Relaxed structures: CaAuAs

One point defect at a time was put into CaAuAs: As vacancy; Au vacancy. The perfect cell has 24 atoms. Its lattice was held, and the atoms relaxed.

CaAuAs (P63/mmc), relaxed in r2SCAN (VASP):
{"group": "P6_3/mmc", "cell": {"a": 4.412, "c": 7.985}, "sites": [["As", "2c", "1/3", "2/3", 0.25], ["Au", "2d", "1/3", "2/3", 0.75], ["Ca", "2a", 0, 0, 0]]}

A neutral As vacancy in CaAuAs (P63/mmc), 24-atom cell, spin-polarized, relaxed in r2SCAN (VASP):
{"group": "P-6m2", "cell": {"a": 8.824, "c": 7.985}, "sites": [["As", "1f", "2/3", "1/3", 0.5], ["As", "3j", 0.0019, 0.5009, 0], ["As", "3k", 0.1663, 0.3326, 0.5], ["Au", "1b", 0, 0, 0.5], ["Au", "1e", "2/3", "1/3", 0], ["Au", "3j", 0.1553, 0.3106, 0], ["Au", "3k", 0.0003, 0.5002, 0.5], ["Ca", "2h", "1/3", "2/3", 0.2448], ["Ca", "6n", 0.3349, 0.1674, 0.2438]]}

A neutral As vacancy in CaAuAs (P63/mmc), 24-atom cell, spin-polarized, relaxed in PBEsol (Quantum ESPRESSO):
{"group": "P-6m2", "cell": {"a": 8.78, "c": 7.84}, "sites": [["As", "1a", 0, 0, 0], ["As", "3j", 0.5004, 0.0008, 0], ["As", "3k", 0.1675, 0.3349, 0.5], ["Au", "1b", 0, 0, 0.5], ["Au", "1e", "2/3", "1/3", 0], ["Au", "3j", 0.1668, 0.3335, 0], ["Au", "3k", 0.5101, 0.0202, 0.5], ["Ca", "2h", "1/3", "2/3", 0.2553], ["Ca", "6n", 0.3321, 0.166, 0.2564]]}

A neutral Au vacancy in CaAuAs (P63/mmc), 24-atom cell, relaxed in r2SCAN (VASP):
{"group": "P-6m2", "cell": {"a": 8.824, "c": 7.985}, "sites": [["As", "1b", 0, 0, 0.5], ["As", "1c", "1/3", "2/3", 0], ["As", "3j", 0.3176, 0.1588, 0], ["As", "3k", 0.0009, 0.5005, 0.5], ["Au", "1d", "1/3", "2/3", 0.5], ["Au", "3j", 0.5041, 0.0081, 0], ["Au", "3k", 0.3346, 0.1673, 0.5], ["Ca", "2i", "2/3", "1/3", 0.2415], ["Ca", "6n", 0.1634, 0.3268, 0.2435]]}

A neutral Au vacancy in CaAuAs (P63/mmc), 24-atom cell, relaxed in PBEsol (Quantum ESPRESSO):
{"group": "P-6m2", "cell": {"a": 8.78, "c": 7.84}, "sites": [["As", "1a", 0, 0, 0], ["As", "1f", "2/3", "1/3", 0.5], ["As", "3j", 0.5004, 0.0009, 0], ["As", "3k", 0.1583, 0.3166, 0.5], ["Au", "1e", "2/3", "1/3", 0], ["Au", "3j", 0.1672, 0.3343, 0], ["Au", "3k", 0.008, 0.504, 0.5], ["Ca", "2h", "1/3", "2/3", 0.2582], ["Ca", "6n", 0.3272, 0.1636, 0.2558]]}
